Tetragonal Cs2OsO2Cl4 from first principles

The starting structure is a calculated one, made by putting other elements into a structure from the Materials Project or the Crystallography Open Database and relaxing it with the learned potential PET-OMat.

Method
We optimised the atoms and lattice with plane-wave HSE06 in our DFT code, keeping the symmetry. For comparison we relaxed it with r2SCAN (our DFT code), the machine-learned potential MACE-MPA-0 and r2SCAN+rVV10 (our DFT code).

Computing times, on virtual CPUs of a shared Intel Xeon server
Method | k-points | One run
HSE06 (our DFT code) | 5×5×5 | 71 s on 4 CPUs
HSE06 (VASP) | 2×2×2 | not given
r2SCAN (our DFT code) | 5×5×5 | 55 s on 1 CPU
r2SCAN+rVV10 (our DFT code) | 5×5×5 | 58 s on 1 CPU
HISS (our DFT code) | 2×2×2 | 62 s on 1 CPU
MACE-MPA-0 | n/a | under 1 s on 1 CPU
One run is the wall time to compute the 9-atom cell from scratch, at fixed geometry with those k-points, plus any analysis of its bands, orbitals and charges, which differs between methods. Semilocal runs correct the energies, forces and stresses of HSE06 (VASP) and HISS (our DFT code) for a coarse k-mesh, and a single run's time leaves them out.

Spin-orbit coupling is left out of the properties listed below, though the crystal holds Os.

Structure
The crystal is tetragonal (I4/mmm). Its primitive cell in extended XYZ format, in Å:
9
Lattice="-3.6919 3.6919 5.0498 3.6919 -3.6919 5.0498 3.6919 3.6919 -5.0498" pbc="T T T"
O 0 0 1.721
O 0 0 8.379
Cl 1.694 1.694 0
Cl 1.998 1.998 5.05
Cl 1.998 -1.998 5.05
Cl -1.998 1.998 5.05
Cs 0 3.692 2.525
Cs 3.692 0 2.525
Os 0 0 0

Cs has 8 Cl at 3.64 Å; Os has 4 Cl at 2.40 and 2 O at 1.72 Å.

Properties
Property | HSE06 | r2SCAN | MACE-MPA-0 | r2SCAN+rVV10
Band gap (eV) | 3.42 | 1.97 | n/a | 1.83
Formation energy (eV/atom) | −1.378 | −1.537 | −1.492 | −1.581
Volume per atom (Å³) | 30.59 | 29.13 | 32.10 | 27.41
Harmonic-mean electron mass (m_e) | n/a | 5.598 | n/a | 4.968
Harmonic-mean hole mass (m_e) | n/a | 2.76 | n/a | 2.39
Highest TO phonon at Γ (cm⁻¹) | n/a | n/a | 866 | n/a

In HSE06 the gap is direct; the valence edge is mainly Os d and Cl p; the conduction edge is mainly Os d and O p.

Stability
At 0 K, PBEsol in our DFT code finds a vibration that is very soft or unstable.